Trigonal In2Ga2Sb3F3 from first principles

In2Ga2Sb3F3 was modelled from In2Ga2P3F3 (R3; itself made from In2O3 by substitution) by replacing P by Sb.

Structure relaxed by LDA in a DFT program. Relaxed separately: the machine-learned potential PET-MAD-S 1.6.

Computing times, on virtual CPUs of a shared Intel Xeon (Granite Rapids) server
Method | k-points | One run
LDA | 6×6×6 | 3.1 min on 1 CPU
r2SCAN | 6×6×6 | 3.2 min on 1 CPU
PET-MAD-S 1.6 | n/a | under 1 s on 1 CPU
One run is the wall time to compute the 10-atom cell from scratch, at fixed geometry with those k-points, plus any analysis of its bands, orbitals and charges, which differs between methods.

An atom moved by 1.3 Å as the cell relaxed, so its bonds may not be those that it was built with.

{"space_group": "R3 (No. 146, hexagonal axes)", "abc_angstrom": [6.232, 6.232, 18.943], "angles": [90, 90, 120], "sites": [["F", "9b", 0.0698, 0.5927, 0.2193], ["Sb", "9b", 0.0994, 0.3183, 0.0457], ["Ga", "3a", 0, 0, 0.4849], ["Ga", "3a", 0, 0, 0.8291], ["In", "3a", 0, 0, 0.2391], ["In", "3a", 0, 0, 0.6518]]}

Method | Formation energy (eV/atom) | Volume per atom (Å³)
LDA | −0.913 | 21.24
PET-MAD-S 1.6 | −0.926 | 22.74

It has no band gap in LDA.

At 0 K, PET-MAD-S 1.6 finds it unstable against strain.